Relaxed structures: WP

Films of WP with (11-20) faces were cut to different thicknesses. Each has the bulk's composition, and bare surfaces. The in-plane lattice was held at the bulk's, and all atoms relaxed.

The (11-20) surface of WP (P-6m2), 4.8 Å film, relaxed in PBEsol (Quantum ESPRESSO):
6
Lattice="5.5594 0 0 0 3.1928 0 0 0 16.2125" pbc="T T F"
P 0.841 1.596 6.248
W 2.649 0 6.91
W 0.155 0 8.106
P 3.983 1.596 8.106
W 2.649 0 9.302
P 0.841 1.596 9.964
